Relaxed structures: TiSe

The outermost plane of Se on both faces of a (001) film of TiSe was replaced by B or S. The film has 12 atoms in its cell. They relaxed, at the in-plane lattice that an earlier step gave it.

A (001) film of TiSe, about 9 Å thick, relaxed in PBE:
12
Lattice="6.4759 0 0 0 3.4713 0 0 0 21.4077" pbc="T T F"
Se 1.553 2.603 6.393
Ti 3.041 0.868 7.565
Ti 0.221 0.868 7.925
Se 4.826 2.603 8.436
Se 1.878 0.868 9.796
Ti 0.075 2.603 10.359
Ti 3.313 2.603 11.048
Se 5.116 0.868 11.612
Se 1.588 2.603 12.972
Ti 3.459 0.868 13.482
Ti 6.279 0.868 13.843
Se 4.791 2.603 15.015

A (001) film of TiSe, about 9 Å thick, with B for the outermost Se, spin-polarized, relaxed in PBE:
12
Lattice="6.4759 0 0 0 3.4713 0 0 0 21.621" pbc="T T F"
B 1.629 2.603 7.181
Ti 2.983 0.868 7.655
Ti 0.317 0.868 7.84
Se 4.837 2.603 8.567
Se 1.789 0.868 9.904
Ti 0.041 2.603 10.583
Ti 3.279 2.603 11.038
Se 5.027 0.868 11.717
Se 1.599 2.603 13.054
Ti 3.555 0.868 13.781
Ti 6.221 0.868 13.966
B 4.867 2.603 14.44

A (001) film of TiSe, about 9 Å thick, with S for the outermost Se, spin-polarized, relaxed in PBE:
12
Lattice="6.4759 0 0 0 3.4713 0 0 0 21.621" pbc="T T F"
S 1.662 2.603 6.855
Ti 0.226 0.868 7.905
Ti 3.099 0.868 7.901
Se 4.9 2.603 8.64
Se 1.664 0.868 9.92
Ti 0.044 2.603 10.807
Ti 3.282 2.603 10.814
Se 4.902 0.868 11.701
Se 1.662 2.603 12.981
Ti 3.464 0.868 13.716
Ti 6.337 0.868 13.72
S 4.9 2.603 14.766
